Relaxed structures from a DFT study of As on O's site in Pb2ZrTiO6 (R3m)

They can include metastable forms and reference structures, such as a clean host or a free molecule. Learned potentials proposed many of the starting structures, and made any amorphous part.

A periodic cell (78 O, 26 Pb, 13 Ti and 13 Zr atoms), relaxed in r2SCAN:
130
Lattice="11.4679 -3.3105 4.7477 8.6009 1.6552 -9.4954 2.867 8.2762 9.4954" pbc="T T T"
O 10.039 2.373 -7.511
Ti 8.532 1.716 -6.263
O 9.997 0.727 -5.299
O 7.207 0.768 -5.3
O 12.938 0.793 -5.276
O 15.756 0.771 -5.291
O 8.641 3.253 -5.228
Pb 11.361 3.499 -4.87
Zr 17.131 0.034 -3.892
Zr 11.414 0.068 -3.903
O 13.002 -0.878 -2.863
O 18.748 -0.864 -2.858
O 10.157 4.118 -2.859
O 15.762 -0.953 -2.8
O 11.545 1.737 -2.82
O 17.275 1.732 -2.836
O 5.82 1.755 -2.845
O 7.163 4.036 -2.829
O 12.901 4.024 -2.834
Pb 8.384 1.827 -2.54
Pb 14.122 1.837 -2.544
Pb 11.252 6.773 -2.52
Ti 14.278 -1.588 -1.52
Ti 5.671 3.355 -1.51
Ti 11.399 3.355 -1.519
Ti 17.144 3.371 -1.511
O 7.188 2.468 -0.56
O 12.921 2.473 -0.558
O 2.963 -0.025 -0.505
O 8.699 -0.038 -0.497
O 14.393 -0.039 -0.502
O 18.63 2.429 -0.549
O 4.347 2.451 -0.543
O 10.087 2.466 -0.532
O 15.824 2.459 -0.527
O 11.559 4.939 -0.506
O 17.286 4.929 -0.495
O 10.061 7.454 -0.549
O 12.937 7.452 -0.541
Pb 5.514 0.083 -0.135
Pb 11.332 0.122 -0.104
Pb 17.098 0.162 -0.104
Pb 8.446 4.991 -0.065
Pb 14.18 5.017 -0.081
Zr 2.783 1.679 0.867
Zr 8.527 1.669 0.855
Zr 14.28 1.692 0.851
Zr 20.021 1.724 0.853
Zr 11.398 6.623 0.865
O 11.535 -1.547 1.907
O 12.895 0.734 1.926
O 4.426 0.809 1.885
O 10.168 0.845 1.889
O 15.887 0.811 1.893
O 2.947 3.395 1.892
O 8.675 3.403 1.872
O 14.386 3.423 1.879
O 20.151 3.411 1.918
O 15.784 5.678 1.95
O 7.275 5.76 1.889
O 13.041 5.809 1.893
O 18.77 5.796 1.885
O 11.545 8.37 1.866
O 7.178 0.721 1.973
O 10.011 5.702 1.955
Pb 8.344 -1.536 2.222
Pb 14.133 -1.521 2.24
Pb 11.239 3.343 2.249
Pb 5.509 3.431 2.235
Pb 16.984 3.452 2.228
Pb 8.366 8.394 2.214
Pb 14.068 8.372 2.21
Ti 5.658 0.046 3.236
Ti 11.398 0.024 3.246
Ti 8.544 5.007 3.249
Ti 19.993 4.997 3.227
Ti 14.264 4.997 3.251
O 10.06 -0.816 4.222
O 12.92 -0.831 4.196
O 11.552 1.627 4.235
O 17.283 1.612 4.249
O 4.28 4.064 4.202
O 7.195 4.091 4.198
O 10.01 4.058 4.194
O 12.929 4.122 4.218
O 15.758 4.08 4.192
O 18.659 4.139 4.204
O 20.176 6.582 4.249
O 5.797 1.603 4.261
O 8.648 6.562 4.267
O 14.424 6.567 4.257
Pb 8.457 1.74 4.645
Pb 22.716 6.606 4.63
Pb 17.028 6.707 4.632
Pb 5.598 6.789 4.611
Pb 11.354 6.775 4.642
Pb 14.17 1.703 4.658
Zr 17.139 3.339 5.603
Zr 5.694 3.377 5.605
Zr 11.413 3.366 5.612
Zr 8.548 8.34 5.592
O 7.277 2.441 6.64
O 13.01 2.439 6.639
O 17.265 5.042 6.646
O 4.433 7.446 6.63
O 10.154 7.428 6.641
O 10.034 2.355 6.683
O 15.763 2.369 6.704
O 11.522 5.049 6.671
O 5.812 5.064 6.668
O 7.184 7.35 6.688
O 12.902 7.322 6.67
Pb 11.228 0.139 6.952
Pb 8.399 5.161 6.962
Pb 14.156 5.151 6.964
Ti 14.268 1.717 7.981
Ti 5.658 6.655 7.974
Ti 11.409 6.676 7.979
O 18.614 5.731 8.945
O 7.183 5.79 8.949
O 12.904 5.752 8.942
O 15.809 5.751 8.947
O 12.95 0.772 8.959
O 14.408 3.259 9.008
O 10.092 5.76 8.964
Pb 11.335 3.483 9.368
Zr 8.53 5.01 10.349
Zr 14.282 5.025 10.351
O 12.909 4.037 11.425
O 8.682 6.714 11.4

A periodic cell (1 As, 77 O, 26 Pb, 13 Ti and 13 Zr atoms, charge +5), relaxed in r2SCAN:
130
Lattice="11.4679 -3.3105 4.7477 8.6009 1.6552 -9.4954 2.867 8.2762 9.4954" pbc="T T T"
O 9.888 2.517 -7.549
Ti 8.632 1.606 -6.241
O 7.147 0.836 -5.315
O 12.927 0.773 -5.303
O 8.466 3.321 -5.307
O 10.039 0.905 -5.243
Pb 11.524 3.212 -4.844
Zr 17.212 -0.016 -3.866
Zr 8.704 4.947 -3.911
Zr 11.498 -0.008 -3.848
O 12.947 -1.018 -2.854
O 18.701 -0.895 -2.871
O 5.827 1.761 -2.875
O 11.577 1.759 -2.852
O 17.319 1.77 -2.871
O 7.053 4.215 -2.862
O 12.737 4.24 -2.923
O 15.651 -0.792 -2.816
O 10.046 3.978 -2.814
Pb 11.616 6.633 -2.489
Pb 8.684 1.617 -2.447
Pb 14.408 1.692 -2.434
Ti 14.364 -1.601 -1.537
Ti 5.801 3.342 -1.526
Ti 11.516 3.315 -1.524
Ti 17.27 3.329 -1.504
O 2.811 0.001 -0.553
O 14.236 0.001 -0.552
O 15.821 2.453 -0.565
O 7.228 2.552 -0.553
O 12.964 2.584 -0.582
O 11.358 4.996 -0.579
O 10.114 7.588 -0.571
O 8.552 0.011 -0.523
O 4.393 2.463 -0.49
O 10.086 2.484 -0.529
O 18.688 2.587 -0.53
O 17.117 4.975 -0.541
O 12.938 7.416 -0.515
Pb 8.755 4.852 -0.304
Pb 5.808 -0.176 -0.152
Pb 17.359 -0.059 -0.071
Pb 14.394 4.941 -0.088
Pb 11.411 9.84 -0.071
Pb 11.537 0.038 -0.036
Zr 2.78 1.578 0.856
Zr 8.661 1.707 0.891
Zr 14.437 1.653 0.868
Zr 11.453 6.614 0.862
Zr 17.209 6.605 0.909
Pb 5.623 2.726 1.754
O 2.983 3.395 1.848
O 8.512 3.555 1.846
O 9.741 5.896 1.795
O 11.511 -1.503 1.884
O 4.383 0.78 1.875
O 10.097 0.797 1.939
O 7.051 0.878 1.868
O 12.789 0.921 1.867
O 14.316 3.441 1.862
O 20.093 3.394 1.892
O 18.62 5.62 1.943
O 12.886 5.713 1.927
O 15.556 5.905 1.852
O 11.508 8.379 1.899
O 15.812 0.728 1.975
Pb 17.499 3.265 2.102
Pb 11.725 3.145 2.22
Pb 8.605 -1.638 2.299
Pb 14.468 -1.62 2.329
Pb 14.361 8.168 2.278
Pb 8.596 8.299 2.275
As 5.893 5.146 3.118
Ti 11.461 -0.005 3.246
Ti 8.871 4.951 3.218
Ti 14.264 4.99 3.192
Ti 5.739 -0.024 3.289
Ti 20.096 4.96 3.267
O 4.566 4.387 4.008
O 7.135 4.267 4.136
O 15.81 4.316 4.134
O 8.511 6.63 4.079
O 10.066 -0.836 4.204
O 7.209 -0.738 4.211
O 12.987 -0.712 4.183
O 5.631 1.669 4.173
O 11.461 1.659 4.203
O 18.75 4.01 4.25
O 12.945 4.106 4.2
O 10.114 4.206 4.221
O 19.976 6.635 4.197
O 14.203 6.651 4.18
O 17.234 1.627 4.286
Pb 14.327 1.441 4.621
Pb 8.658 1.561 4.702
Pb 11.617 6.588 4.726
Pb 17.241 6.659 4.679
Pb 5.728 7.168 4.872
Zr 17.035 3.437 5.36
Zr 5.774 3.299 5.647
Zr 11.502 3.29 5.636
Zr 8.699 8.269 5.604
O 7.222 2.382 6.616
O 9.911 2.54 6.639
O 17.375 5.004 6.608
O 11.57 5.056 6.645
O 7.046 7.527 6.634
O 12.955 2.342 6.667
O 15.651 2.584 6.65
O 5.735 5.066 6.674
O 10.077 7.322 6.68
O 4.334 7.398 6.653
O 12.785 7.485 6.655
Pb 11.397 -0.161 7
Pb 8.679 4.958 7.053
Pb 14.352 4.981 7.073
Ti 14.217 1.709 7.91
Ti 5.747 6.585 8.031
Ti 11.496 6.638 8.017
O 7.242 5.904 8.929
O 12.951 5.867 8.942
O 13.073 0.712 8.991
O 14.212 3.296 8.959
O 15.829 5.682 8.953
O 10.076 5.752 8.967
O 18.59 5.796 8.989
Pb 11.495 3.334 9.447
Zr 14.266 5.011 10.396
O 12.721 4.201 11.393
O 8.684 6.731 11.395

A periodic cell (1 As, 77 O, 26 Pb, 13 Ti and 13 Zr atoms, charge +4, atomic moments summing to 0.7 μB), relaxed in r2SCAN:
130
Lattice="11.4679 -3.3105 4.7477 8.6009 1.6552 -9.4954 2.867 8.2762 9.4954" pbc="T T T"
O 9.879 2.562 -7.551
Ti 8.646 1.61 -6.235
O 12.978 0.722 -5.291
O 7.189 0.828 -5.292
O 8.481 3.333 -5.303
O 10.083 0.948 -5.241
Pb 11.513 3.242 -4.82
Zr 17.239 -0.005 -3.862
Zr 8.707 4.946 -3.901
Zr 11.512 0.002 -3.848
O 12.965 -1.003 -2.869
O 5.893 1.778 -2.886
O 17.318 1.786 -2.861
O 12.759 4.268 -2.897
O 18.691 -0.906 -2.836
O 15.649 -0.758 -2.837
O 11.636 1.767 -2.846
O 10.08 3.966 -2.845
O 7.073 4.239 -2.832
Pb 11.581 6.659 -2.454
Pb 8.659 1.575 -2.443
Pb 14.403 1.678 -2.445
Ti 5.802 3.338 -1.565
Ti 14.369 -1.607 -1.529
Ti 11.522 3.316 -1.518
Ti 17.283 3.316 -1.498
O 14.239 0.037 -0.577
O 15.828 2.481 -0.567
O 12.968 2.614 -0.557
O 11.331 4.996 -0.565
O 17.123 4.988 -0.553
O 10.136 7.592 -0.559
O 2.766 -0.005 -0.508
O 8.56 0.015 -0.52
O 4.366 2.448 -0.536
O 10.088 2.483 -0.536
O 7.204 2.556 -0.522
O 18.705 2.609 -0.516
O 12.954 7.385 -0.495
Pb 8.786 4.852 -0.281
Pb 5.839 -0.234 -0.144
Pb 17.352 -0.099 -0.093
Pb 14.396 4.932 -0.075
Pb 11.581 -0.006 -0.038
Zr 2.824 1.581 0.885
Zr 8.695 1.685 0.894
Zr 14.445 1.654 0.861
Zr 11.477 6.618 0.885
Zr 17.224 6.581 0.918
Pb 5.697 2.748 1.6
O 2.981 3.411 1.846
O 8.556 3.545 1.847
O 9.745 5.914 1.808
O 11.535 -1.501 1.894
O 4.361 0.715 1.919
O 15.843 0.722 1.934
O 7.105 0.833 1.899
O 12.814 0.914 1.877
O 14.354 3.429 1.878
O 20.15 3.388 1.905
O 18.635 5.588 1.947
O 12.885 5.67 1.931
O 15.571 5.897 1.867
O 11.557 8.388 1.914
O 10.119 0.792 1.952
Pb 17.476 3.243 2.145
Pb 11.751 3.142 2.227
Pb 8.589 -1.606 2.307
Pb 14.434 8.205 2.283
Pb 8.611 8.324 2.292
Pb 14.418 -1.656 2.354
As 5.96 5.079 3.036
Ti 8.89 4.952 3.233
Ti 14.287 4.999 3.213
Ti 5.754 0.018 3.295
Ti 11.482 -0.008 3.265
Ti 20.107 4.966 3.286
O 4.604 4.396 3.998
O 7.194 4.238 4.134
O 8.539 6.636 4.118
O 7.23 -0.753 4.212
O 10.086 -0.841 4.219
O 12.981 -0.73 4.196
O 5.67 1.635 4.239
O 11.484 1.66 4.222
O 12.971 4.095 4.214
O 10.148 4.22 4.224
O 15.831 4.317 4.153
O 19.976 6.626 4.213
O 14.205 6.65 4.187
O 17.18 1.627 4.276
O 18.772 3.98 4.264
Pb 14.367 1.468 4.624
Pb 8.635 1.587 4.71
Pb 11.61 6.601 4.743
Pb 17.264 6.73 4.672
Pb 5.73 7.129 4.869
Zr 17.058 3.455 5.394
Zr 5.772 3.325 5.641
Zr 11.527 3.289 5.645
Zr 8.684 8.251 5.628
O 7.249 2.436 6.605
O 9.92 2.562 6.642
O 15.63 2.601 6.618
O 17.387 5.019 6.649
O 11.586 5.075 6.646
O 12.963 2.363 6.705
O 5.797 5.095 6.681
O 4.289 7.395 6.744
O 10.113 7.358 6.683
O 12.804 7.507 6.667
O 7.083 7.57 6.731
Pb 11.465 -0.168 7.009
Pb 8.642 4.894 7.062
Pb 14.365 4.99 7.082
Ti 14.26 1.717 7.919
Ti 5.765 6.586 8.041
Ti 11.507 6.619 8.024
O 13.093 0.722 8.995
O 14.254 3.312 8.974
O 10.078 5.77 8.976
O 15.813 5.768 8.965
O 7.238 5.902 8.976
O 12.952 5.863 8.957
O 18.653 5.875 8.98
Pb 2.88 8.196 9.422
Pb 11.507 3.311 9.467
Zr 14.285 5 10.421
O 12.727 4.2 11.402
O 8.719 6.698 11.401

A periodic cell (1 As, 35 O, 12 Pb, 6 Ti and 6 Zr atoms, charge -1), relaxed in r2SCAN:
60
Lattice="5.7339 -6.621 -4.7477 -2.867 8.2762 -4.7477 5.7339 6.621 4.7477" pbc="T T T"
O 4.218 2.436 -7.752
Ti 2.725 1.661 -6.351
O 4.369 1.025 -5.551
O 5.709 -1.575 -5.496
O 3.016 3.345 -5.356
O 1.635 5.934 -5.441
Pb 5.544 3.33 -5.11
O -1.123 5.681 -5.125
O 4.741 5.655 -4.852
Zr 5.393 0.104 -4.136
Zr 2.819 5.011 -4.002
Zr 8.585 4.905 -3.851
O 3.989 -0.788 -3.05
O 1.382 4.035 -2.98
O 5.698 1.771 -2.948
O 7.058 4.108 -2.852
O 1.452 8.911 -2.866
O 4.259 8.961 -2.881
Pb 8.186 1.593 -2.802
O 2.975 6.612 -2.752
O 8.695 6.661 -2.814
Pb -0.207 6.809 -2.804
O 7.193 9.037 -2.773
Pb 5.458 -3.405 -2.699
As 7.095 -1.041 -2.652
O 0.159 1.631 -2.703
O 4.239 4.013 -2.73
Pb 2.616 1.861 -2.615
Pb 5.46 6.742 -2.614
Ti 2.83 -1.61 -1.588
Ti -0.097 3.333 -1.58
Ti 5.602 3.371 -1.636
Ti 2.768 8.321 -1.613
Ti 8.846 -1.771 -1.27
O 7.193 2.335 -0.662
O 2.89 -0.013 -0.582
O 2.95 9.917 -0.592
O 1.896 12.488 -0.598
O 4.43 2.412 -0.464
O 1.544 2.689 -0.547
O 5.829 4.894 -0.497
O 1.495 7.468 -0.509
O 4.319 7.491 -0.494
O 10.197 2.466 -0.423
Pb 2.555 5.139 -0.427
O 7.339 7.394 -0.394
O 8.918 -0.148 -0.306
Pb 5.555 0.17 -0.338
Pb 5.522 10.01 -0.259
Pb 8.288 4.987 -0.186
Zr 8.517 1.647 0.747
Zr 2.845 1.761 0.812
Zr 5.61 6.632 0.844
O 4.396 10.547 1.833
O 8.673 3.326 1.899
O 7.132 5.558 1.937
O 4.339 5.627 1.976
Pb 5.644 3.444 2.087
O 3.132 3.146 2.238
Pb 5.666 6.702 4.505

A periodic cell (1 As, 77 O, 26 Pb, 13 Ti and 13 Zr atoms, charge -1), relaxed in r2SCAN:
130
Lattice="11.4679 -3.3105 4.7477 8.6009 1.6552 -9.4954 2.867 8.2762 9.4954" pbc="T T T"
O 9.976 2.413 -7.623
Ti 8.55 1.65 -6.241
O 10.114 0.92 -5.293
O 15.842 0.874 -5.278
O 8.606 3.316 -5.322
O 7.295 0.77 -5.209
O 13.006 0.842 -5.211
Pb 11.383 3.339 -4.806
Zr 11.435 0.043 -3.876
Zr 17.192 -0.018 -3.864
Zr 8.593 4.973 -3.899
O 18.752 -0.958 -2.872
O 7.069 4.124 -2.896
O 12.854 4.076 -2.932
O 12.966 -0.895 -2.84
O 15.711 -0.874 -2.823
O 5.923 1.686 -2.75
O 11.56 1.744 -2.798
O 17.403 1.65 -2.759
O 10.117 4.02 -2.847
Pb 14.219 1.799 -2.532
Pb 11.318 6.64 -2.485
Pb 8.408 1.699 -2.448
Ti 14.297 -1.615 -1.545
Ti 11.438 3.319 -1.496
Ti 5.663 3.355 -1.538
Ti 17.176 3.355 -1.536
O 2.884 0.008 -0.574
O 13.024 2.55 -0.594
O 18.783 2.586 -0.576
O 11.554 4.991 -0.605
O 10.106 7.501 -0.552
O 14.37 -0.069 -0.526
O 8.665 0.065 -0.549
O 4.421 2.421 -0.499
O 7.272 2.679 -0.477
O 17.191 4.938 -0.545
O 15.972 2.327 -0.431
O 10.187 2.486 -0.402
O 13.065 7.377 -0.442
Pb 8.36 5.104 -0.263
Pb 14.232 5.108 -0.157
Pb 5.647 0.04 -0.101
Pb 11.335 -0.037 -0.092
Pb 17.102 0.147 -0.137
Zr 2.834 1.641 0.855
Zr 8.604 1.718 0.917
Zr 14.293 1.671 0.851
Zr 11.391 6.601 0.879
O 15.62 5.801 1.747
O 11.679 -1.622 1.923
O 10.108 0.571 1.867
O 15.804 0.601 1.853
O 4.373 0.654 1.874
O 7.125 0.732 1.856
O 12.851 0.765 1.905
O 14.501 3.34 1.944
O 3.056 3.358 1.926
O 20.249 3.388 1.891
O 12.946 5.614 1.893
O 18.669 5.631 1.875
O 11.622 8.314 1.945
Pb 17.017 3.456 2.043
O 10.082 5.616 1.96
Pb 5.516 3.208 2.139
As 7.094 5.586 2.141
Pb 8.271 8.234 2.107
Pb 8.479 -1.561 2.247
Pb 14.178 -1.551 2.232
Pb 11.383 3.359 2.194
Pb 14.166 8.335 2.239
O 8.938 3.129 2.295
Ti 5.719 0 3.244
Ti 11.425 -0.005 3.239
Ti 14.253 5.018 3.204
Ti 20.012 4.996 3.218
Ti 8.859 4.835 3.545
O 15.939 4.446 3.945
O 5.821 1.679 4.145
O 17.058 1.727 4.058
O 4.512 4.273 4.12
O 10.135 -0.949 4.221
O 12.985 -0.785 4.192
O 11.477 1.607 4.208
O 18.725 4.051 4.171
O 10.523 4.244 4.205
O 20.032 6.587 4.206
O 14.33 6.668 4.155
O 1.641 4.025 4.293
O 13.2 4.017 4.375
O 8.899 6.474 4.478
Pb 8.531 1.637 4.641
Pb 14.122 1.634 4.594
Pb 5.643 6.731 4.582
Pb 17.108 6.746 4.622
O 7.653 3.941 4.676
Pb 11.401 6.696 4.696
Zr 16.883 3.441 5.4
Zr 5.751 3.338 5.59
Zr 8.588 8.313 5.596
Zr 11.504 3.296 5.725
O 15.43 2.632 6.479
O 17.233 5.135 6.489
O 9.88 2.48 6.591
O 7.129 7.37 6.624
O 7.129 2.172 6.73
O 12.87 2.17 6.715
O 4.35 7.289 6.69
O 10.161 7.403 6.721
O 12.876 7.402 6.674
O 5.914 4.974 6.751
O 11.632 5.008 6.779
Pb 8.445 5.144 6.936
Pb 11.334 0 7.009
Pb 14.219 5.111 7.027
Ti 14.325 1.665 7.977
Ti 5.702 6.652 7.985
Ti 11.446 6.673 8.024
O 14.307 3.299 8.931
O 15.864 5.688 8.941
O 18.663 5.656 8.875
O 7.279 5.941 8.954
O 13.019 5.939 8.999
O 10.182 5.79 9.073
Pb 11.389 3.35 9.434
Zr 8.566 5.021 10.336
Zr 14.318 4.948 10.379
O 12.796 4.131 11.377
O 8.728 6.662 11.487
Pb 14.264 4.961 14.19

A periodic cell (1 As, 35 O, 12 Pb, 6 Ti and 6 Zr atoms, charge +3), relaxed in r2SCAN:
60
Lattice="5.7339 -6.621 -4.7477 -2.867 8.2762 -4.7477 5.7339 6.621 4.7477" pbc="T T T"
O 4.183 2.436 -7.609
Pb 2.344 4.706 -7.211
Ti 2.871 1.626 -6.284
O 2.763 3.338 -5.318
O 1.421 5.781 -5.281
O 5.763 -1.735 -5.151
O 4.231 0.871 -5.211
O 4.384 5.886 -5.146
O 7.208 5.906 -5.063
Pb 5.959 3.37 -4.888
Pb 0.106 3.22 -4.816
Zr 5.584 0.109 -3.989
Zr 2.938 5.008 -4.032
Zr 8.733 5 -3.82
As 7.373 -2.346 -3.578
O 4.259 -0.849 -2.765
O 1.391 3.992 -2.817
O 7.014 4.207 -2.819
O 1.382 9.001 -2.83
O 7.203 9.122 -2.827
O 4.086 9.15 -2.812
O 5.809 1.715 -2.749
O 4.217 4.06 -2.709
O 2.717 6.628 -2.724
O 8.506 6.697 -2.71
Pb 8.855 1.611 -2.594
Pb 2.866 1.855 -2.577
Pb 0.184 6.85 -2.616
Pb 6.019 6.536 -2.542
Ti 2.858 -1.563 -1.481
Ti 5.79 3.243 -1.531
Ti 0.025 3.336 -1.543
Ti 2.857 8.367 -1.495
Ti 8.781 -1.635 -1.312
O 1.358 2.124 -0.765
Pb 3.257 5.246 -0.848
O 8.356 0.077 -0.615
O 5.578 5.013 -0.561
O 4.3 2.431 -0.516
O 10.056 2.419 -0.512
O 1.35 7.521 -0.503
O 4.157 7.456 -0.482
O 7.112 7.518 -0.51
O 2.711 9.974 -0.49
O 4.319 12.371 -0.532
O 2.89 -0.089 -0.387
O 7.126 2.674 -0.394
Pb 0.089 0.157 -0.177
Pb 5.604 0.073 -0.145
Pb 8.649 4.846 -0.076
Zr 8.512 1.569 0.788
Zr 2.814 1.747 0.814
Zr 5.751 6.575 0.881
O 5.578 8.367 1.819
O 8.684 3.375 1.883
O 7.225 5.676 1.936
O 4.167 5.877 2.045
O 4.366 10.678 2.02
O 2.996 3.392 2.217
Pb 5.908 3.33 2.275

A periodic cell (1 As, 35 O, 12 Pb, 6 Ti and 6 Zr atoms, charge +3), relaxed in r2SCAN:
60
Lattice="5.7339 -6.621 -4.7477 -2.867 8.2762 -4.7477 5.7339 6.621 4.7477" pbc="T T T"
O 4.18 2.395 -7.635
Ti 2.833 1.664 -6.354
O 4.228 0.829 -5.31
O 2.718 3.289 -5.349
O 7.16 5.483 -5.299
O 4.341 5.706 -5.329
O 5.836 -1.791 -5.182
O 1.44 5.779 -5.242
Pb 0.254 3.32 -5.05
Pb 5.969 3.297 -4.855
Pb 2.478 8.078 -4.682
Zr 5.547 -0.044 -4.132
Zr 2.99 4.904 -3.95
Zr 8.707 5.019 -3.915
O 4.367 3.876 -2.899
O 1.408 3.968 -2.85
O 8.447 6.697 -2.868
O 7.179 9.052 -2.891
O 4.297 -0.991 -2.84
O 7.109 4.027 -2.801
O 2.785 6.653 -2.849
O 1.395 8.986 -2.824
O 4.158 9.053 -2.812
O 5.823 1.555 -2.722
Pb 5.627 -3.35 -2.552
Pb 5.909 6.717 -2.619
Pb 0.112 6.78 -2.602
Pb 2.97 1.746 -2.464
As 7.161 0.524 -1.831
Ti 2.895 -1.694 -1.556
Ti 0.115 3.334 -1.558
Ti 8.792 -1.881 -1.491
Ti 5.761 3.416 -1.5
Ti 2.928 8.237 -1.505
O 5.525 5.057 -0.664
O 1.383 2.298 -0.611
O 10.006 2.44 -0.573
O 1.374 7.37 -0.566
O 7.082 7.484 -0.604
O 2.974 -0.068 -0.523
O 4.258 2.512 -0.537
O 4.34 12.366 -0.537
O 8.802 -0.304 -0.403
O 4.176 7.406 -0.426
O 2.816 9.751 -0.347
O 7.048 2.921 -0.177
Pb 8.634 4.74 -0.169
Pb 3.042 5.044 -0.212
Zr 8.544 1.561 0.673
Zr 2.818 1.746 0.848
Zr 5.819 6.547 0.829
O 2.61 3.511 1.794
Pb 3.402 8.579 1.768
O 4.204 5.646 1.866
O 7.252 5.6 1.864
O 5.639 8.291 1.878
O 8.647 3.269 1.955
O 4.358 10.656 1.97
Pb 6.039 3.242 2.101
Pb 5.724 6.761 4.557

A periodic cell (1 As, 35 O, 12 Pb, 6 Ti and 6 Zr atoms, charge +5), relaxed in r2SCAN:
60
Lattice="5.7339 -6.621 -4.7477 -2.867 8.2762 -4.7477 5.7339 6.621 4.7477" pbc="T T T"
O 4.219 2.393 -7.609
Pb 2.32 4.824 -7.16
Ti 2.912 1.679 -6.356
O 2.703 3.364 -5.364
O 4.218 5.975 -5.385
O 5.677 -1.625 -5.334
O 1.333 5.835 -5.214
O 7.111 5.815 -5.163
O 4.172 0.956 -5.145
Pb 0.175 3.216 -4.887
Pb 5.989 3.302 -4.877
Zr 5.539 0.121 -4.035
Zr 2.965 4.982 -4.024
As 7.216 -2.404 -3.916
Zr 8.687 4.986 -3.882
O 7.215 9.072 -2.865
O 4.29 -0.923 -2.77
O 1.414 4.022 -2.847
O 4.31 4.027 -2.828
O 7.089 4.106 -2.84
O 8.502 6.703 -2.776
O 1.47 8.957 -2.775
O 4.166 9.065 -2.841
O 5.845 1.646 -2.715
O 2.809 6.59 -2.701
Pb 8.757 1.589 -2.648
Pb 2.951 1.883 -2.578
Pb 0.303 6.596 -2.58
Pb 6.041 6.636 -2.513
Ti -0.108 3.344 -1.649
Ti 2.837 -1.54 -1.517
Ti 5.817 3.226 -1.54
Ti 2.92 8.364 -1.504
Ti 8.771 -1.666 -1.431
Pb 3.393 5.253 -0.814
O 8.36 0.051 -0.685
O 2.694 0.09 -0.581
O 5.645 5.02 -0.6
O 4.28 2.499 -0.545
O 10.012 2.518 -0.544
O 1.405 7.488 -0.454
O 7.092 7.536 -0.525
O 2.787 9.962 -0.526
O 4.241 12.51 -0.545
O 7.126 2.648 -0.384
O 4.221 7.46 -0.44
Pb 5.862 -0.075 -0.227
O 1.388 2.811 -0.233
Pb 0.159 0.001 -0.109
Pb 8.592 4.846 -0.14
Zr 8.58 1.571 0.764
Zr 3.002 1.565 0.86
Zr 5.788 6.622 0.896
O 7.234 5.603 1.846
O 2.742 3.434 1.907
O 4.077 5.838 1.934
O 4.39 10.665 1.896
O 8.613 3.325 1.952
O 5.797 8.307 2.055
Pb 6.017 3.298 2.168

A periodic cell (1 As, 77 O, 26 Pb, 13 Ti and 13 Zr atoms, charge +5), relaxed in r2SCAN:
130
Lattice="11.4679 -3.3105 4.7477 8.6009 1.6552 -9.4954 2.867 8.2762 9.4954" pbc="T T T"
O 9.942 2.41 -7.634
Ti 8.661 1.625 -6.268
O 7.198 0.794 -5.302
O 10.045 0.827 -5.298
O 12.949 0.785 -5.329
O 15.783 0.793 -5.318
O 8.568 3.278 -5.326
Pb 11.577 3.337 -4.778
Zr 8.643 4.941 -4.034
Zr 11.547 -0.003 -3.914
Zr 17.282 -0.01 -3.88
O 12.961 -1.011 -2.91
O 15.661 -0.793 -2.868
O 17.172 1.75 -2.891
O 11.449 1.76 -2.876
O 12.85 4.112 -2.87
O 7.081 4.158 -2.893
O 18.702 -0.929 -2.836
O 10.074 4.116 -2.831
O 5.931 1.707 -2.743
Pb 8.85 1.614 -2.579
Pb 11.789 6.697 -2.559
Pb 14.554 1.595 -2.513
Ti 5.625 3.313 -1.684
Ti 14.418 -1.693 -1.5
Ti 11.578 3.253 -1.526
Ti 17.255 3.346 -1.529
Pb 9.109 5.242 -0.894
O 2.86 -0.027 -0.57
O 14.237 0.021 -0.616
O 8.485 0.057 -0.623
O 4.309 2.465 -0.617
O 10.042 2.464 -0.606
O 15.784 2.479 -0.605
O 18.625 2.454 -0.581
O 11.399 4.959 -0.577
O 10.037 7.401 -0.608
O 12.901 2.52 -0.51
O 17.222 4.95 -0.547
O 12.932 7.41 -0.542
O 7.14 2.827 -0.269
Pb 17.368 -0.041 -0.176
Pb 11.704 -0.079 -0.12
Pb 5.805 -0.025 -0.065
Pb 14.399 4.99 -0.078
Zr 8.746 1.525 0.816
Zr 2.853 1.581 0.812
Zr 14.408 1.66 0.809
As 7.227 4.191 0.841
Zr 11.439 6.574 0.905
Zr 17.223 6.602 0.881
O 15.853 0.66 1.81
O 11.537 -1.555 1.895
O 7.147 0.723 1.853
O 10.128 0.737 1.925
O 4.425 0.844 1.885
O 12.83 0.84 1.867
O 20.022 3.321 1.925
O 2.976 3.359 1.855
O 8.504 3.436 1.857
O 14.308 3.382 1.888
O 12.931 5.676 1.873
O 18.687 5.661 1.914
O 9.774 5.838 1.903
O 15.627 5.796 1.854
O 11.449 8.346 1.87
Pb 17.47 3.266 2.149
Pb 14.336 -1.763 2.238
Pb 11.754 3.18 2.208
Pb 8.743 -1.603 2.277
Pb 8.744 8.296 2.265
Pb 14.415 8.251 2.271
Pb 5.276 3.077 2.407
Ti 5.826 -0.05 3.201
Ti 11.535 -0.001 3.24
Ti 14.305 5.002 3.197
Ti 20.075 5.035 3.231
Ti 8.773 4.971 3.374
O 17.091 1.674 4.116
O 7.13 4.278 4.094
O 14.242 6.642 4.143
O 8.464 6.658 4.142
O 10.063 -0.824 4.185
O 12.945 -0.8 4.195
O 5.708 1.642 4.177
O 11.496 1.653 4.181
O 4.252 4.068 4.197
O 12.905 4.132 4.156
O 18.687 4.065 4.207
O 15.733 4.263 4.249
O 20.071 6.603 4.209
O 10.033 4.167 4.327
Pb 14.403 1.542 4.641
Pb 5.872 6.594 4.637
Pb 8.744 1.618 4.691
Pb 11.59 6.66 4.694
Pb 17.284 6.732 4.678
Zr 17.053 3.461 5.442
Zr 5.844 3.309 5.593
Zr 11.571 3.312 5.629
Zr 8.662 8.281 5.642
O 10.052 2.368 6.632
O 13.069 2.355 6.589
O 7.339 2.467 6.593
O 5.703 5.056 6.619
O 10.095 7.255 6.609
O 7.076 7.421 6.619
O 12.812 7.477 6.622
O 15.81 2.41 6.663
O 11.594 5.035 6.685
O 17.371 4.983 6.715
O 4.355 7.365 6.673
Pb 11.548 0.055 6.96
Pb 8.694 5.014 7.05
Pb 14.37 5.097 7.047
Ti 14.353 1.746 7.966
Ti 5.787 6.597 7.994
Ti 11.491 6.606 7.979
O 12.899 0.834 8.856
O 14.305 3.315 8.944
O 7.218 5.786 8.905
O 15.789 5.814 8.949
O 12.934 5.86 8.946
O 10.09 5.759 8.965
O 18.68 5.921 9.027
Pb 11.529 3.383 9.417
Pb 2.921 8.191 9.434
Zr 14.372 4.965 10.38
O 12.779 4.121 11.361
O 8.562 6.722 11.36
